Relaxed structures: YTaO4

The amount of Mo in YTaO4 was varied, by putting it in place of one Ta atom in cells of 48 and 24 atoms. In each cell the atoms and the lattice relaxed.

YTaO4 (C2/c), relaxed in HSE06:
{"group": "C2/c", "cell": {"a": 6.966, "b": 10.957, "c": 5.048, "beta": 130.46}, "sites": [["O", "8f", 0.1567, 0.2911, 0.16], ["O", "8f", 0.2416, 0.4686, 0.7135], ["Ta", "4e", 0, 0.3995, 0.25], ["Y", "4e", 0, 0.1322, 0.75]]}

YTaO4 (C2/c), relaxed in r2SCAN+D3(BJ)-ATM:
{"group": "C2/c", "cell": {"a": 6.977, "b": 10.934, "c": 5.052, "beta": 130.66}, "sites": [["O", "8f", 0.1579, 0.2898, 0.1613], ["O", "8f", 0.2425, 0.4687, 0.7123], ["Ta", "4e", 0, 0.3981, 0.25], ["Y", "4e", 0, 0.1314, 0.75]]}

YTaO4 (C2/c), relaxed in HISS:
{"group": "C2/c", "cell": {"a": 6.948, "b": 10.9, "c": 5.034, "beta": 130.39}, "sites": [["O", "8f", 0.1566, 0.2908, 0.1607], ["O", "8f", 0.2397, 0.469, 0.7143], ["Ta", "4e", 0, 0.3999, 0.25], ["Y", "4e", 0, 0.1327, 0.75]]}

Mo substituting for Ta in YTaO4 (C2/c), 12.5% Mo, spin-polarized, relaxed in HSE06:
{"group": "C2", "cell": {"a": 15.543, "b": 10.963, "c": 7.686, "beta": 116.54}, "sites": [["Mo", "2a", 0, 0.2882, 0], ["O", "4c", 0.0024, 0.2203, 0.2296], ["O", "4c", 0.0046, 0.7192, 0.7365], ["O", "4c", 0.0241, 0.9793, 0.8194], ["O", "4c", 0.0243, 0.479, 0.3201], ["O", "4c", 0.0999, 0.393, 0.0493], ["O", "4c", 0.101, 0.8967, 0.5559], ["O", "4c", 0.1191, 0.1572, 0.6375], ["O", "4c", 0.1195, 0.6552, 0.1375], ["O", "4c", 0.1298, 0.6567, 0.6121], ["O", "4c", 0.1331, 0.1546, 0.1157], ["O", "4c", 0.1491, 0.8957, 0.1948], ["O", "4c", 0.1492, 0.3971, 0.6937], ["O", "4c", 0.2251, 0.478, 0.4291], ["O", "4c", 0.2262, 0.9792, 0.9303], ["O", "4c", 0.2446, 0.7194, 0.0136], ["O", "4c", 0.2453, 0.218, 0.5139], ["Ta", "2b", 0, 0.7887, 0.5], ["Ta", "4c", 0.125, 0.5875, 0.3754], ["Ta", "4c", 0.1252, 0.0873, 0.8767], ["Ta", "4c", 0.2496, 0.2881, 0.7497], ["Y", "2a", 0, 0.8197, 0], ["Y", "2b", 0, 0.3212, 0.5], ["Y", "4c", 0.1247, 0.5558, 0.8742], ["Y", "4c", 0.1255, 0.055, 0.3752], ["Y", "4c", 0.2496, 0.3188, 0.2498]]}

Mo substituting for Ta in YTaO4 (C2/c), 12.5% Mo, spin-polarized, relaxed in PBEsol:
{"group": "C2", "cell": {"a": 15.499, "b": 10.906, "c": 7.67, "beta": 116.71}, "sites": [["Mo", "2a", 0, 0.2875, 0], ["O", "4c", 0.0027, 0.2194, 0.2319], ["O", "4c", 0.0046, 0.7187, 0.7375], ["O", "4c", 0.0236, 0.9774, 0.8189], ["O", "4c", 0.024, 0.4774, 0.3201], ["O", "4c", 0.1, 0.3947, 0.0485], ["O", "4c", 0.1015, 0.8985, 0.5564], ["O", "4c", 0.1191, 0.1577, 0.6365], ["O", "4c", 0.1194, 0.6558, 0.1364], ["O", "4c", 0.13, 0.6575, 0.6134], ["O", "4c", 0.1328, 0.1553, 0.1163], ["O", "4c", 0.1488, 0.3988, 0.6935], ["O", "4c", 0.1488, 0.8974, 0.1946], ["O", "4c", 0.2254, 0.4764, 0.4291], ["O", "4c", 0.2266, 0.9774, 0.9305], ["O", "4c", 0.2446, 0.7187, 0.0123], ["O", "4c", 0.2451, 0.2175, 0.5127], ["Ta", "2b", 0, 0.789, 0.5], ["Ta", "4c", 0.125, 0.5877, 0.3755], ["Ta", "4c", 0.1252, 0.0871, 0.8765], ["Ta", "4c", 0.2496, 0.2881, 0.7498], ["Y", "2a", 0, 0.8195, 0], ["Y", "2b", 0, 0.3209, 0.5], ["Y", "4c", 0.1247, 0.5561, 0.874], ["Y", "4c", 0.1255, 0.0552, 0.3754], ["Y", "4c", 0.2494, 0.3187, 0.2497]]}

Mo substituting for Ta in YTaO4 (C2/c), 12.5% Mo, spin-polarized, relaxed in r2SCAN:
{"group": "C2", "cell": {"a": 15.6, "b": 10.973, "c": 7.682, "beta": 116.54}, "sites": [["Mo", "2a", 0, 0.2891, 0], ["O", "4c", 0.0034, 0.2203, 0.2307], ["O", "4c", 0.0056, 0.7194, 0.7366], ["O", "4c", 0.0238, 0.9785, 0.8189], ["O", "4c", 0.0242, 0.4782, 0.3194], ["O", "4c", 0.1005, 0.3942, 0.0495], ["O", "4c", 0.1012, 0.8975, 0.5565], ["O", "4c", 0.1182, 0.157, 0.6374], ["O", "4c", 0.1185, 0.6551, 0.1375], ["O", "4c", 0.1307, 0.6566, 0.6121], ["O", "4c", 0.1339, 0.1544, 0.1156], ["O", "4c", 0.1489, 0.8965, 0.1944], ["O", "4c", 0.1489, 0.3979, 0.6931], ["O", "4c", 0.2254, 0.4773, 0.4296], ["O", "4c", 0.2264, 0.9782, 0.9308], ["O", "4c", 0.2437, 0.7194, 0.0136], ["O", "4c", 0.2443, 0.2181, 0.5138], ["Ta", "2b", 0, 0.79, 0.5], ["Ta", "4c", 0.125, 0.5863, 0.3754], ["Ta", "4c", 0.1253, 0.0859, 0.8764], ["Ta", "4c", 0.2496, 0.2895, 0.7496], ["Y", "2a", 0, 0.819, 0], ["Y", "2b", 0, 0.3205, 0.5], ["Y", "4c", 0.1247, 0.5565, 0.8743], ["Y", "4c", 0.1255, 0.0557, 0.3753], ["Y", "4c", 0.2496, 0.3182, 0.2497]]}

Mo substituting for Ta in YTaO4 (C2/c), 12.5% Mo, spin-polarized, relaxed in r2SCAN+D3(BJ)-ATM:
{"group": "C2", "cell": {"a": 15.575, "b": 10.941, "c": 7.669, "beta": 116.57}, "sites": [["Mo", "2a", 0, 0.2892, 0], ["O", "4c", 0.0032, 0.2199, 0.231], ["O", "4c", 0.0054, 0.7192, 0.7366], ["O", "4c", 0.0238, 0.9779, 0.8186], ["O", "4c", 0.0241, 0.4777, 0.3189], ["O", "4c", 0.1005, 0.3946, 0.0496], ["O", "4c", 0.1013, 0.898, 0.5569], ["O", "4c", 0.1184, 0.1571, 0.6373], ["O", "4c", 0.1187, 0.6553, 0.1374], ["O", "4c", 0.1306, 0.6568, 0.6123], ["O", "4c", 0.1337, 0.1546, 0.1156], ["O", "4c", 0.1488, 0.897, 0.194], ["O", "4c", 0.1489, 0.3984, 0.6927], ["O", "4c", 0.2254, 0.4768, 0.4299], ["O", "4c", 0.2265, 0.9778, 0.9313], ["O", "4c", 0.2439, 0.7193, 0.0135], ["O", "4c", 0.2445, 0.2181, 0.5136], ["Ta", "2b", 0, 0.7902, 0.5], ["Ta", "4c", 0.125, 0.5862, 0.3754], ["Ta", "4c", 0.1252, 0.0859, 0.8763], ["Ta", "4c", 0.2496, 0.2896, 0.7496], ["Y", "2a", 0, 0.819, 0], ["Y", "2b", 0, 0.3204, 0.5], ["Y", "4c", 0.1247, 0.5566, 0.8742], ["Y", "4c", 0.1254, 0.0558, 0.3752], ["Y", "4c", 0.2496, 0.3182, 0.2497]]}

Mo substituting for Ta in YTaO4 (C2/c), 12.5% Mo, spin-polarized, relaxed in HISS:
{"group": "C2", "cell": {"a": 15.5, "b": 10.903, "c": 7.67, "beta": 116.49}, "sites": [["Mo", "2a", 0, 0.2879, 0], ["O", "4c", 0.0016, 0.2203, 0.2288], ["O", "4c", 0.0037, 0.7189, 0.7358], ["O", "4c", 0.0243, 0.979, 0.8192], ["O", "4c", 0.0246, 0.4787, 0.32], ["O", "4c", 0.0995, 0.3933, 0.0494], ["O", "4c", 0.1008, 0.897, 0.5561], ["O", "4c", 0.1199, 0.1575, 0.6382], ["O", "4c", 0.1205, 0.6555, 0.1384], ["O", "4c", 0.1289, 0.657, 0.6116], ["O", "4c", 0.1319, 0.155, 0.1147], ["O", "4c", 0.1493, 0.8961, 0.1946], ["O", "4c", 0.1494, 0.3974, 0.6935], ["O", "4c", 0.2249, 0.4777, 0.4293], ["O", "4c", 0.2261, 0.9787, 0.9306], ["O", "4c", 0.2456, 0.7189, 0.0144], ["O", "4c", 0.2462, 0.2177, 0.5146], ["Ta", "2b", 0, 0.7886, 0.5], ["Ta", "4c", 0.125, 0.5878, 0.3755], ["Ta", "4c", 0.1253, 0.0875, 0.8768], ["Ta", "4c", 0.2496, 0.2879, 0.7497], ["Y", "2a", 0, 0.8202, 0], ["Y", "2b", 0, 0.3213, 0.5], ["Y", "4c", 0.1247, 0.5553, 0.8743], ["Y", "4c", 0.1254, 0.0547, 0.3752], ["Y", "4c", 0.2496, 0.3192, 0.2496]]}

Mo substituting for Ta in YTaO4 (C2/c), 25% Mo, spin-polarized, relaxed in HSE06:
24
Lattice="0.2015 -5.4834 3.8332 0.2015 5.4834 3.8332 -6.96 0 0.0001" pbc="T T T"
O -2.455 -0.355 0.829
Mo -4.3 1.112 0.958
O -6.144 -0.355 1.088
O -4.555 -2.279 2.521
O -1.079 3.191 2.514
O -4.177 0.364 2.701
Y -2.457 -1.447 2.869
Ta -5.943 -1.093 2.862
Y -5.941 4.036 2.881
O -0.784 0.34 3.023
O -0.359 -2.292 3.236
O -3.843 3.204 3.229
O -2.727 -3.227 4.402
O -6.192 2.291 4.445
O -5.754 -0.343 4.652
Y -0.618 -4.053 4.792
Ta -0.618 1.105 4.792
Y -4.098 1.465 4.792
O -2.442 -0.343 4.932
O -2.004 2.291 5.138
O -5.47 -3.227 5.182
O -0.452 0.34 6.56
Ta -2.253 -1.093 6.722
O -4.019 0.364 6.882

Mo substituting for Ta in YTaO4 (C2/c), 25% Mo, spin-polarized, relaxed in PBEsol:
24
Lattice="0.197 -5.4561 3.8288 0.197 5.4561 3.8288 -6.9242 0 0.0064" pbc="T T T"
O -2.449 -0.343 0.839
Mo -4.278 1.101 0.961
O -6.108 -0.343 1.083
O -4.53 -2.288 2.521
O -1.072 3.159 2.509
O -4.157 0.351 2.718
Y -2.447 -1.436 2.867
Ta -5.913 -1.086 2.863
Y -5.913 4.02 2.884
O -0.783 0.333 3.01
O -0.363 -2.297 3.236
O -3.83 3.168 3.23
O -2.715 -3.191 4.393
O -6.161 2.297 4.443
O -5.731 -0.336 4.662
Y -0.619 -4.03 4.787
Ta -0.619 1.097 4.787
Y -4.081 1.455 4.79
O -2.431 -0.336 4.918
O -2.002 2.297 5.137
O -5.448 -3.191 5.187
O -0.456 0.333 6.564
Ta -2.25 -1.086 6.716
O -4.006 0.351 6.862

Mo substituting for Ta in YTaO4 (C2/c), 25% Mo, spin-polarized, relaxed in r2SCAN:
24
Lattice="0.1973 -5.4892 3.833 0.1973 5.4892 3.833 -6.9834 0 0.009" pbc="T T T"
O -2.455 -0.357 0.825
Mo -4.315 1.123 0.964
O -6.176 -0.357 1.103
O -4.572 -2.291 2.531
O -1.083 3.186 2.518
O -4.182 0.363 2.707
Y -2.469 -1.441 2.873
Ta -5.967 -1.108 2.871
Y -5.964 4.048 2.888
O -0.802 0.342 3.031
O -0.367 -2.303 3.234
O -3.862 3.198 3.23
O -2.733 -3.217 4.402
O -6.216 2.302 4.455
O -5.768 -0.345 4.654
Y -0.626 -4.062 4.792
Ta -0.626 1.121 4.792
Y -4.118 1.46 4.797
O -2.468 -0.345 4.94
O -2.02 2.302 5.139
O -5.503 -3.217 5.192
O -0.451 0.342 6.554
Ta -2.269 -1.108 6.723
O -4.054 0.363 6.886

Mo substituting for Ta in YTaO4 (C2/c), 25% Mo, spin-polarized, relaxed in r2SCAN+D3(BJ)-ATM:
24
Lattice="0.196 -5.4733 3.8271 0.196 5.4733 3.8271 -6.9702 0 0.0106" pbc="T T T"
O -2.454 -0.353 0.826
Mo -4.307 1.121 0.963
O -6.161 -0.353 1.1
O -4.563 -2.29 2.531
O -1.081 3.172 2.516
O -4.177 0.36 2.707
Y -2.466 -1.436 2.87
Ta -5.956 -1.105 2.868
Y -5.953 4.037 2.884
O -0.799 0.34 3.024
O -0.368 -2.301 3.227
O -3.856 3.183 3.223
O -2.729 -3.203 4.398
O -6.204 2.301 4.452
O -5.761 -0.343 4.65
Y -0.626 -4.05 4.785
Ta -0.626 1.118 4.785
Y -4.111 1.455 4.791
O -2.462 -0.343 4.931
O -2.019 2.301 5.129
O -5.494 -3.203 5.183
O -0.454 0.34 6.546
Ta -2.267 -1.105 6.713
O -4.046 0.36 6.874

Mo substituting for Ta in YTaO4 (C2/c), 25% Mo, spin-polarized, relaxed in HISS:
24
Lattice="0.2033 -5.4527 3.8253 0.2033 5.4527 3.8253 -6.9434 0 -0.0041" pbc="T T T"
O -2.465 -0.348 0.828
Mo -4.289 1.104 0.954
O -6.113 -0.348 1.079
O -4.546 -2.27 2.517
O -1.076 3.17 2.512
O -4.177 0.36 2.694
Y -2.45 -1.443 2.861
Ta -5.928 -1.085 2.851
Y -5.924 4.01 2.872
O -0.766 0.334 3.014
O -0.354 -2.283 3.225
O -3.828 3.183 3.216
O -2.721 -3.206 4.394
O -6.178 2.282 4.436
O -5.752 -0.338 4.64
Y -0.614 -4.026 4.781
Ta -0.614 1.096 4.781
Y -4.085 1.459 4.779
O -2.419 -0.338 4.918
O -1.993 2.282 5.122
O -5.45 -3.206 5.164
O -0.461 0.334 6.548
Ta -2.243 -1.085 6.707
O -3.994 0.36 6.864
